Relaxed structures: Y2RuNi3P4

In Y2RuNi3P4, one P atom in 16 (site 2 of 3) was replaced by S, As or Sb. All runs used one cell of 40 atoms, in which the atoms and the lattice relaxed.

Y2RuNi3P4 (P-4m2), relaxed in r2SCAN:
{"group": "P-4m2", "cell": {"a": 3.97, "c": 9.212}, "sites": [["Ni", "1a", 0, 0, 0], ["Ni", "2g", 0, 0.5, 0.6158], ["P", "1c", 0.5, 0.5, 0.5], ["P", "1d", 0, 0, 0.5], ["P", "2g", 0, 0.5, 0.8609], ["Ru", "1b", 0.5, 0.5, 0], ["Y", "2g", 0, 0.5, 0.2607]]}

Y2RuNi3P4 (P-4m2), relaxed in PBEsol:
{"group": "P-4m2", "cell": {"a": 3.934, "c": 9.182}, "sites": [["Ni", "1a", 0, 0, 0], ["Ni", "2g", 0, 0.5, 0.6173], ["P", "1c", 0.5, 0.5, 0.5], ["P", "1d", 0, 0, 0.5], ["P", "2g", 0, 0.5, 0.8606], ["Ru", "1b", 0.5, 0.5, 0], ["Y", "2g", 0, 0.5, 0.2604]]}

Y2RuNi3P4 (P-4m2), relaxed in HSE06:
{"group": "P-4m2", "cell": {"a": 3.932, "c": 9.259}, "sites": [["Ni", "1a", 0, 0, 0], ["Ni", "2g", 0, 0.5, 0.6167], ["P", "1c", 0.5, 0.5, 0.5], ["P", "1d", 0, 0, 0.5], ["P", "2g", 0, 0.5, 0.86], ["Ru", "1b", 0.5, 0.5, 0], ["Y", "2g", 0, 0.5, 0.2603]]}

S substituting for P (site 2 of 3) in Y2RuNi3P4 (P-4m2), 1 in 16, relaxed in r2SCAN:
{"group": "I-4m2", "cell": {"a": 7.981, "c": 18.298}, "sites": [["Ni", "2c", 0, 0.5, 0.25], ["Ni", "2d", 0, 0.5, 0.75], ["Ni", "4e", 0, 0, 0.2489], ["Ni", "8i", 0, 0.2476, 0.5584], ["Ni", "8i", 0, 0.2536, 0.0566], ["P", "2b", 0, 0, 0.5], ["P", "4f", 0, 0.5, 0.5021], ["P", "8g", 0.2459, 0.2459, 0.5], ["P", "8i", 0, 0.2496, 0.1805], ["P", "8i", 0, 0.2503, 0.6817], ["Ru", "8h", 0.2496, 0.2504, 0.25], ["S", "2a", 0, 0, 0], ["Y", "8i", 0, 0.25, 0.8806], ["Y", "8i", 0, 0.2515, 0.3799]]}

S substituting for P (site 2 of 3) in Y2RuNi3P4 (P-4m2), 1 in 16, relaxed in PBEsol:
{"group": "I-4m2", "cell": {"a": 7.907, "c": 18.24}, "sites": [["Ni", "2c", 0, 0.5, 0.25], ["Ni", "2d", 0, 0.5, 0.75], ["Ni", "4e", 0, 0, 0.2491], ["Ni", "8i", 0, 0.2481, 0.559], ["Ni", "8i", 0, 0.2525, 0.0573], ["P", "2b", 0, 0, 0.5], ["P", "4f", 0, 0.5, 0.5018], ["P", "8g", 0.2465, 0.2465, 0.5], ["P", "8i", 0, 0.2497, 0.1803], ["P", "8i", 0, 0.2503, 0.6815], ["Ru", "8h", 0.2496, 0.2504, 0.25], ["S", "2a", 0, 0, 0], ["Y", "8i", 0, 0.2501, 0.8804], ["Y", "8i", 0, 0.2514, 0.3799]]}

S substituting for P (site 2 of 3) in Y2RuNi3P4 (P-4m2), 1 in 16, relaxed in HSE06:
{"group": "I-4m2", "cell": {"a": 7.916, "c": 18.344}, "sites": [["Ni", "2c", 0, 0.5, 0.25], ["Ni", "2d", 0, 0.5, 0.75], ["Ni", "4e", 0, 0, 0.2491], ["Ni", "8i", 0, 0.2472, 0.5587], ["Ni", "8i", 0, 0.2535, 0.0568], ["P", "2b", 0, 0, 0.5], ["P", "4f", 0, 0.5, 0.5022], ["P", "8g", 0.2458, 0.2458, 0.5], ["P", "8i", 0, 0.2493, 0.1803], ["P", "8i", 0, 0.2503, 0.6817], ["Ru", "8h", 0.2494, 0.2506, 0.25], ["S", "2a", 0, 0, 0], ["Y", "8i", 0, 0.2497, 0.8805], ["Y", "8i", 0, 0.2517, 0.3798]]}

As substituting for P (site 2 of 3) in Y2RuNi3P4 (P-4m2), 1 in 16, relaxed in r2SCAN:
{"group": "I-4m2", "cell": {"a": 7.958, "c": 18.466}, "sites": [["As", "2a", 0, 0, 0], ["Ni", "2c", 0, 0.5, 0.25], ["Ni", "2d", 0, 0.5, 0.75], ["Ni", "4e", 0, 0, 0.2496], ["Ni", "8i", 0, 0.2496, 0.5581], ["Ni", "8i", 0, 0.258, 0.0596], ["P", "2b", 0, 0, 0.5], ["P", "4f", 0, 0.5, 0.5007], ["P", "8g", 0.2493, 0.2493, 0.5], ["P", "8i", 0, 0.2497, 0.6807], ["P", "8i", 0, 0.2512, 0.1808], ["Ru", "8h", 0.2499, 0.2501, 0.75], ["Y", "8i", 0, 0.2491, 0.3799], ["Y", "8i", 0, 0.2521, 0.8794]]}

As substituting for P (site 2 of 3) in Y2RuNi3P4 (P-4m2), 1 in 16, relaxed in PBEsol:
{"group": "I-4m2", "cell": {"a": 7.887, "c": 18.411}, "sites": [["As", "2a", 0, 0, 0], ["Ni", "2c", 0, 0.5, 0.25], ["Ni", "2d", 0, 0.5, 0.75], ["Ni", "4e", 0, 0, 0.2496], ["Ni", "8i", 0, 0.2496, 0.5589], ["Ni", "8i", 0, 0.2578, 0.0602], ["P", "2b", 0, 0, 0.5], ["P", "4f", 0, 0.5, 0.5008], ["P", "8g", 0.2492, 0.2492, 0.5], ["P", "8i", 0, 0.2497, 0.6806], ["P", "8i", 0, 0.2511, 0.1807], ["Ru", "8h", 0.2499, 0.2501, 0.75], ["Y", "8i", 0, 0.2491, 0.3798], ["Y", "8i", 0, 0.252, 0.8792]]}

As substituting for P (site 2 of 3) in Y2RuNi3P4 (P-4m2), 1 in 16, relaxed in HSE06:
{"group": "I-4m2", "cell": {"a": 7.876, "c": 18.584}, "sites": [["As", "2a", 0, 0, 0], ["Ni", "2c", 0, 0.5, 0.25], ["Ni", "2d", 0, 0.5, 0.75], ["Ni", "4e", 0, 0, 0.2496], ["Ni", "8i", 0, 0.2497, 0.5585], ["Ni", "8i", 0, 0.258, 0.0602], ["P", "2b", 0, 0, 0.5], ["P", "4f", 0, 0.5, 0.5007], ["P", "8g", 0.2493, 0.2493, 0.5], ["P", "8i", 0, 0.2499, 0.6802], ["P", "8i", 0, 0.2515, 0.1803], ["Ru", "8h", 0.2499, 0.2501, 0.75], ["Y", "8i", 0, 0.2489, 0.3796], ["Y", "8i", 0, 0.2519, 0.8792]]}

Sb substituting for P (site 2 of 3) in Y2RuNi3P4 (P-4m2), 1 in 16, relaxed in r2SCAN:
{"group": "I-4m2", "cell": {"a": 7.986, "c": 18.583}, "sites": [["Ni", "2c", 0, 0.5, 0.25], ["Ni", "2d", 0, 0.5, 0.75], ["Ni", "4e", 0, 0, 0.2495], ["Ni", "8i", 0, 0.2495, 0.5588], ["Ni", "8i", 0, 0.2669, 0.0621], ["P", "2b", 0, 0, 0.5], ["P", "4f", 0, 0.5, 0.5018], ["P", "8g", 0.2474, 0.2474, 0.5], ["P", "8i", 0, 0.2484, 0.6812], ["P", "8i", 0, 0.2528, 0.1816], ["Ru", "8h", 0.2499, 0.2501, 0.25], ["Sb", "2a", 0, 0, 0], ["Y", "8i", 0, 0.2472, 0.3794], ["Y", "8i", 0, 0.2571, 0.8766]]}

Sb substituting for P (site 2 of 3) in Y2RuNi3P4 (P-4m2), 1 in 16, relaxed in PBEsol:
{"group": "I-4m2", "cell": {"a": 7.914, "c": 18.529}, "sites": [["Ni", "2c", 0, 0.5, 0.25], ["Ni", "2d", 0, 0.5, 0.75], ["Ni", "4e", 0, 0, 0.2494], ["Ni", "8i", 0, 0.2491, 0.5598], ["Ni", "8i", 0, 0.267, 0.0626], ["P", "2b", 0, 0, 0.5], ["P", "4f", 0, 0.5, 0.5022], ["P", "8g", 0.2469, 0.2469, 0.5], ["P", "8i", 0, 0.2484, 0.6812], ["P", "8i", 0, 0.2525, 0.1815], ["Ru", "8h", 0.2499, 0.2501, 0.25], ["Sb", "2a", 0, 0, 0], ["Y", "8i", 0, 0.2473, 0.3791], ["Y", "8i", 0, 0.2565, 0.8766]]}

Sb substituting for P (site 2 of 3) in Y2RuNi3P4 (P-4m2), 1 in 16, relaxed in HSE06:
{"group": "I-4m2", "cell": {"a": 7.882, "c": 18.798}, "sites": [["Ni", "2c", 0, 0.5, 0.25], ["Ni", "2d", 0, 0.5, 0.75], ["Ni", "4e", 0, 0, 0.2494], ["Ni", "8i", 0, 0.2496, 0.5598], ["Ni", "8i", 0, 0.267, 0.063], ["P", "2b", 0, 0, 0.5], ["P", "4f", 0, 0.5, 0.5018], ["P", "8g", 0.2469, 0.2469, 0.5], ["P", "8i", 0, 0.2487, 0.6806], ["P", "8i", 0, 0.2533, 0.1809], ["Ru", "8h", 0.25, 0.25, 0.25], ["Sb", "2a", 0, 0, 0], ["Y", "8i", 0, 0.2472, 0.3786], ["Y", "8i", 0, 0.2559, 0.8762]]}
